Monoclinic Cu2VSiO5 from first principles

The starting structure is that of Li2TiSiO5 (P4/nmm), with Ti replaced by V, and Li replaced by Cu.

Method
VASP relaxed the atoms and the lattice in PBE+U, with PBE PAW potentials (O, Si, V_pv, Cu), a 520 eV cutoff, Gaussian smearing of 0.05 eV, U = 3.25 eV on V d and 3×3×6 k-points along the computed cell's own vectors. r2SCAN was run once at that geometry, with no U, from the same starting spins. The spins are collinear and spin–orbit coupling is left out, so no moment has an orbital part. An atom's moment is the part within a sphere round it, so the atoms' moments needn't add up to the cell's. In a test, such moments on V to Ni lay typically 0.2 to 0.4 μB from measured ordered moments. In a test, a search of spin orders like the one below ended with antiparallel spins for three in four known antiferromagnets, and with parallel ones for seven in eight ferromagnets.

Computing times, on virtual CPUs of a shared Intel Xeon server
Method | k-points | Work | Runs | Total CPU time
PBE+U (VASP) | 3×3×6 | 1 cell of 18 atoms, relaxed | 34 | 14 h
r2SCAN (VASP) | 3×3×6 | 1 cell of 18 atoms, fixed geometry | 1 | 61 min
A total includes any relaxation, mostly from another method's geometry, and further runs for band edges, spin states, other properties or references, whose cells and meshes can differ.

In a metal, r2SCAN tends to overstate moments. The PBE+U formation energy is against the pure elements, each relaxed by the same method but with no U on V. It includes the fitted corrections of Wang et al. (2021) that the Materials Project uses: −0.687 eV for each O and −1.700 eV for each V. In a test on known compounds, such values lay typically 0.05 eV per atom from measured enthalpies, and over 0.18 in one case of ten. It doesn't show whether the crystal is stable against other compounds.

Structure
The crystal is monoclinic (P21). Its 18-atom cell in extended XYZ format, in Å:
18
Lattice="6.7814 0 -0.1095 0 6.8628 0 -0.0629 0 4.2679" pbc="T T T"
O 3.455 0.133 1.283
O 6.655 3.565 2.802
O 3.23 2.084 3.324
O 3.265 4.819 3.355
O 4.727 3.381 0.884
O 0.099 5.516 0.87
O 0.065 1.388 0.84
O 1.99 3.45 0.953
O 5.384 6.812 3.201
O 1.34 0.018 3.241
Si 3.339 3.433 -0.018
Si -0.01 0.001 4.213
V 3.367 0.034 3.69
V 6.744 3.466 0.395
Cu 4.929 1.448 1.731
Cu 1.647 5.141 2.136
Cu 1.683 1.709 2.059
Cu 5.182 4.879 2.354

Spin moments in μB, in the same order of atoms:
PBE+U: −0.11 −0.12 0.03 0.03 −0.03 0.04 0.03 0.05 −0.03 0.05 0.00 0.00 1.86 1.85 −0.20 0.34 0.34 −0.21
r2SCAN: −0.15 −0.15 0.04 0.03 −0.02 0.04 0.03 0.05 −0.02 0.05 0.01 0.01 1.77 1.76 −0.21 0.35 0.34 −0.21

Results
Net spin moment of the 18-atom cell: PBE+U gives 4.16 μB, r2SCAN gives 3.95 μB
Formation energy: PBE+U gives −1.967 eV/atom
Volume: PBE+U gives 11.03 Å³ per atom

In PBE+U the state given has parallel spins, and no gap or one of under 0.1 eV. Its spins started with sizes of 3 μB on V and 1 μB on Cu. The crystal was first relaxed from a start with parallel spins, and one other pattern of signs was then tried at that geometry. The first state was taken further. The other had antiparallel spins that cancel, and lay 50 meV per atom of V above it. An order that wasn't tried may lie lower. While the symmetry was kept, the lowest of these states had partly filled d levels and no gap. So it was relaxed again with no symmetry, which lets the d orbitals fill otherwise. That lowered it by 20 meV per atom, and gave the structure and values here. The orders weren't compared again. Any distortions of under 0.02 Å were then averaged out. The crystal started in the space group P4/nmm and ended in P21. That change may belong to this one state at 0 K, and need not be seen in a sample.